Relaxed structures: K4PbCSe

In K4PbCSe, every Se atom was replaced by S or Te. Each began in the structure of K4PbCSe, and the atoms and the lattice relaxed within its symmetry.

K4PbCTe (R3m), held on the lattice of K4PbCSe, relaxed in PBE+D3(BJ) (VASP):
{"group": "R3m", "cell": {"a": 5.286, "c": 31.883}, "sites": [["C", "3a", 0, 0, 0.41], ["K", "3a", 0, 0, 0.0859], ["K", "3a", 0, 0, 0.3129], ["K", "3a", 0, 0, 0.7147], ["K", "3a", 0, 0, 0.8917], ["Pb", "3a", 0, 0, 0.4756], ["Te", "3a", 0, 0, 0.6092]]}
